Relaxed structures: Ba2Ti2O5

One point defect at a time was put into Ba2Ti2O5: Ti vacancy; Ti interstitial; He interstitial. The perfect cell has 36 atoms. Its lattice was held, and the atoms relaxed.

Ba2Ti2O5 (P4/mmm), relaxed in r2SCAN+SOC:
{"group": "P4/mmm", "cell": {"a": 3.971, "c": 8.176}, "sites": [["Ba", "1c", 0.5, 0.5, 0], ["Ba", "1d", 0.5, 0.5, 0.5], ["O", "1a", 0, 0, 0], ["O", "4i", 0, 0.5, 0.2568], ["Ti", "2g", 0, 0, 0.2403]]}

A neutral Ti vacancy in Ba2Ti2O5 (P4/mmm), 36-atom cell, relaxed in r2SCAN:
{"group": "I4mm", "cell": {"a": 7.942, "c": 16.353}, "sites": [["Ba", "8c", 0.2404, 0.2404, 0.2566], ["Ba", "8c", 0.2492, 0.2492, 0.4959], ["O", "2a", 0, 0, 0.2353], ["O", "2a", 0, 0, 0.7479], ["O", "4b", 0, 0.5, 0.2476], ["O", "8d", 0, 0.2455, 0.8736], ["O", "8d", 0, 0.2493, 0.6204], ["O", "8d", 0, 0.254, 0.1149], ["O", "8d", 0, 0.2808, 0.3957], ["Ti", "2a", 0, 0, 0.1266], ["Ti", "2a", 0, 0, 0.6355], ["Ti", "2a", 0, 0, 0.8663], ["Ti", "4b", 0, 0.5, 0.1318], ["Ti", "4b", 0, 0.5, 0.365]]}

A neutral Ti vacancy in Ba2Ti2O5 (P4/mmm), 36-atom cell, relaxed in PBEsol:
{"group": "I4mm", "cell": {"a": 7.906, "c": 16.102}, "sites": [["Ba", "8c", 0.2398, 0.2398, 0.2572], ["Ba", "8c", 0.2474, 0.2474, 0.4957], ["O", "2a", 0, 0, 0.236], ["O", "2a", 0, 0, 0.7492], ["O", "4b", 0, 0.5, 0.2476], ["O", "8d", 0, 0.2457, 0.876], ["O", "8d", 0, 0.2491, 0.6202], ["O", "8d", 0, 0.2532, 0.1139], ["O", "8d", 0, 0.2767, 0.3935], ["Ti", "2a", 0, 0, 0.1262], ["Ti", "2a", 0, 0, 0.6352], ["Ti", "2a", 0, 0, 0.8675], ["Ti", "4b", 0, 0.5, 0.1305], ["Ti", "4b", 0, 0.5, 0.3663]]}

A neutral Ti vacancy in Ba2Ti2O5 (P4/mmm), 36-atom cell, relaxed in r2SCAN+SOC:
{"group": "I4mm", "cell": {"a": 7.942, "c": 16.353}, "sites": [["Ba", "8c", 0.2405, 0.2405, 0.2565], ["Ba", "8c", 0.2494, 0.2494, 0.4959], ["O", "2a", 0, 0, 0.2353], ["O", "2a", 0, 0, 0.7479], ["O", "4b", 0, 0.5, 0.2475], ["O", "8d", 0, 0.2456, 0.8736], ["O", "8d", 0, 0.2494, 0.6204], ["O", "8d", 0, 0.254, 0.1149], ["O", "8d", 0, 0.281, 0.396], ["Ti", "2a", 0, 0, 0.1266], ["Ti", "2a", 0, 0, 0.6354], ["Ti", "2a", 0, 0, 0.8663], ["Ti", "4b", 0, 0.5, 0.1319], ["Ti", "4b", 0, 0.5, 0.3649]]}

A neutral Ti interstitial in Ba2Ti2O5 (P4/mmm), 36-atom cell, relaxed in r2SCAN:
{"group": "Fmm2", "cell": {"a": 11.232, "b": 16.353, "c": 11.232}, "sites": [["Ba", "4a", 0, 0, 0.2528], ["Ba", "4a", 0, 0, 0.6613], ["Ba", "8b", 0.25, 0.25, 0.0019], ["Ba", "8c", 0, 0.2473, 0.7457], ["Ba", "8d", 0.2447, 0, 0.5004], ["O", "8b", 0.25, 0.25, 0.2561], ["O", "8c", 0, 0.2448, 0.9877], ["O", "16e", 0.1201, 0.1072, 0.8722], ["O", "16e", 0.1253, 0.1314, 0.6191], ["O", "16e", 0.1268, 0.1227, 0.3728], ["O", "16e", 0.128, 0.1215, 0.1281], ["Ti", "4a", 0, 0, 0.8797], ["Ti", "8c", 0, 0.1226, 0.0133], ["Ti", "8c", 0, 0.1403, 0.4869], ["Ti", "16e", 0.2444, 0.1283, 0.7508]]}

A neutral Ti interstitial in Ba2Ti2O5 (P4/mmm), 36-atom cell, relaxed in PBEsol:
{"group": "Fmm2", "cell": {"a": 11.18, "b": 16.102, "c": 11.18}, "sites": [["Ba", "4a", 0, 0, 0.2535], ["Ba", "4a", 0, 0, 0.6547], ["Ba", "8b", 0.25, 0.25, 0.0018], ["Ba", "8c", 0, 0.2479, 0.7459], ["Ba", "8d", 0.2458, 0, 0.5005], ["O", "8b", 0.25, 0.25, 0.2567], ["O", "8c", 0, 0.2434, 0.9892], ["O", "16e", 0.1198, 0.1078, 0.8734], ["O", "16e", 0.1256, 0.1324, 0.6194], ["O", "16e", 0.127, 0.1221, 0.3732], ["O", "16e", 0.1281, 0.1199, 0.1287], ["Ti", "4a", 0, 0, 0.8722], ["Ti", "8c", 0, 0.1212, 0.0121], ["Ti", "8c", 0, 0.1405, 0.4876], ["Ti", "16e", 0.244, 0.1279, 0.7507]]}

A neutral Ti interstitial in Ba2Ti2O5 (P4/mmm), 36-atom cell, relaxed in r2SCAN+SOC:
{"group": "Fmm2", "cell": {"a": 11.231, "b": 16.353, "c": 11.231}, "sites": [["Ba", "4a", 0, 0, 0.2528], ["Ba", "4a", 0, 0, 0.6612], ["Ba", "8b", 0.25, 0.25, 0.0019], ["Ba", "8c", 0, 0.2474, 0.7457], ["Ba", "8d", 0.2447, 0, 0.5004], ["O", "8b", 0.25, 0.25, 0.256], ["O", "8c", 0, 0.2448, 0.9877], ["O", "16e", 0.1201, 0.1072, 0.8722], ["O", "16e", 0.1253, 0.1314, 0.6191], ["O", "16e", 0.1268, 0.1226, 0.3728], ["O", "16e", 0.1279, 0.1215, 0.1281], ["Ti", "4a", 0, 0, 0.8797], ["Ti", "8c", 0, 0.1226, 0.0133], ["Ti", "8c", 0, 0.1402, 0.4869], ["Ti", "16e", 0.2444, 0.1282, 0.7509]]}

A neutral He interstitial in Ba2Ti2O5 (P4/mmm), 36-atom cell, relaxed in r2SCAN:
{"group": "Imm2", "cell": {"a": 7.942, "b": 16.353, "c": 7.942}, "sites": [["Ba", "4c", 0.2442, 0.5, 0.2587], ["Ba", "4c", 0.2442, 0.5, 0.7471], ["Ba", "8e", 0.25, 0.25, 0.7529], ["He", "2a", 0, 0, 0.5033], ["O", "4d", 0, 0.1209, 0.7501], ["O", "4d", 0, 0.1209, 0.2557], ["O", "4d", 0, 0.25, 0.0029], ["O", "4d", 0, 0.2502, 0.5028], ["O", "4d", 0, 0.378, 0.7536], ["O", "4d", 0, 0.378, 0.2521], ["O", "8e", 0.2472, 0.1209, 0.5029], ["O", "8e", 0.2493, 0.122, 0.0029], ["Ti", "4d", 0, 0.1291, 0.0029], ["Ti", "4d", 0, 0.1373, 0.5029], ["Ti", "4d", 0, 0.3709, 0.003], ["Ti", "4d", 0, 0.3737, 0.503]]}

A neutral He interstitial in Ba2Ti2O5 (P4/mmm), 36-atom cell, relaxed in PBEsol:
{"group": "Imm2", "cell": {"a": 7.906, "b": 16.102, "c": 7.906}, "sites": [["Ba", "4c", 0.2447, 0.5, 0.7476], ["Ba", "4c", 0.2447, 0.5, 0.2582], ["Ba", "8e", 0.25, 0.25, 0.2529], ["He", "2a", 0, 0, 0.5024], ["O", "4d", 0, 0.1203, 0.255], ["O", "4d", 0, 0.1204, 0.7509], ["O", "4d", 0, 0.25, 0.0029], ["O", "4d", 0, 0.2506, 0.5029], ["O", "4d", 0, 0.3789, 0.7533], ["O", "4d", 0, 0.3789, 0.2525], ["O", "8e", 0.2479, 0.1203, 0.5029], ["O", "8e", 0.2496, 0.1211, 0.0029], ["Ti", "4d", 0, 0.1288, 0.0029], ["Ti", "4d", 0, 0.1358, 0.5029], ["Ti", "4d", 0, 0.3712, 0.0029], ["Ti", "4d", 0, 0.3729, 0.5029]]}

A neutral He interstitial in Ba2Ti2O5 (P4/mmm), 36-atom cell, relaxed in r2SCAN+SOC:
{"group": "Imm2", "cell": {"a": 7.942, "b": 16.353, "c": 7.942}, "sites": [["Ba", "4c", 0.2443, 0.5, 0.7472], ["Ba", "4c", 0.2443, 0.5, 0.2586], ["Ba", "8e", 0.25, 0.25, 0.7529], ["He", "2a", 0, 0, 0.5028], ["O", "4d", 0, 0.1209, 0.2557], ["O", "4d", 0, 0.1209, 0.7501], ["O", "4d", 0, 0.25, 0.0029], ["O", "4d", 0, 0.2502, 0.5029], ["O", "4d", 0, 0.3781, 0.7536], ["O", "4d", 0, 0.3781, 0.2522], ["O", "8e", 0.2472, 0.1209, 0.5029], ["O", "8e", 0.2493, 0.1219, 0.0029], ["Ti", "4d", 0, 0.1291, 0.0029], ["Ti", "4d", 0, 0.1374, 0.5029], ["Ti", "4d", 0, 0.3709, 0.0029], ["Ti", "4d", 0, 0.374, 0.5029]]}
